Triclinic Rb2Au2ICl5 from first principles

Rb2Au2ICl5 was built from RbAuI3 (C2/m) by replacing 83.3% of the I by Cl in an ordered pattern.

Method
The geometry is from r2SCAN (VASP, 450 eV cutoff). Single-point runs followed with the hybrid HSE06@PBE (GPAW). Values from PBEsol (VASP) follow a separate relaxation.

Computing times, on virtual CPUs of a shared Intel Xeon server
Method | k-points | One run
r2SCAN (VASP) | 4×4×4 | not given
PBEsol (VASP) | 4×4×4 | not given
HSE06@PBE (GPAW) | 2×2×2 | 2.2 min on 2 CPUs
One run is the wall time to compute the 10-atom cell from scratch, at fixed geometry with those k-points, plus any analysis of its bands, orbitals and charges, which differs between methods.

Spin-orbit coupling is left out of the properties listed below, though the crystal holds I. The formation energy's elemental references include the I2 molecule.

Structure
The crystal is triclinic (P1). Its primitive cell in POSCAR format:
Rb2Au2ICl5
1.0
6.4146 -3.7413 -0.0893
6.2439 3.4567 -0.1597
-4.0618 0.0134 6.9991
Rb Cl I Au
2 5 1 2
Direct
0.2652 0.2435 0.747
0.7188 0.7341 0.2309
0.7192 0.7088 0.6401
0.7147 0.2031 0.144
0.2676 0.804 0.8413
0.8037 0.2762 0.8041
0.3037 0.2787 0.3689
0.2086 0.7446 0.2243
0.9904 0.0102 0.9933
0.5082 0.4967 0.5062

Stability
At 0 K, the machine-learned potential PET-OMat-S+D3(BJ) finds no imaginary vibration in a supercell of 80 atoms.

Properties
Property | Method and value
Band gap (eV) | r2SCAN gives 0.64, HSE06@PBE gives 1.02, PBEsol gives 0.39
Formation energy (eV/atom) | r2SCAN gives −1.167, PBEsol gives −1.027
Volume per atom (Å³) | r2SCAN gives 31.50, PBEsol gives 30.30
Harmonic-mean electron mass (m_e) | r2SCAN gives 0.211, PBEsol gives 0.152

In r2SCAN the gap is indirect; the valence edge is mainly Au d and Cl p; the conduction edge is mainly Au d, Cl p and I p.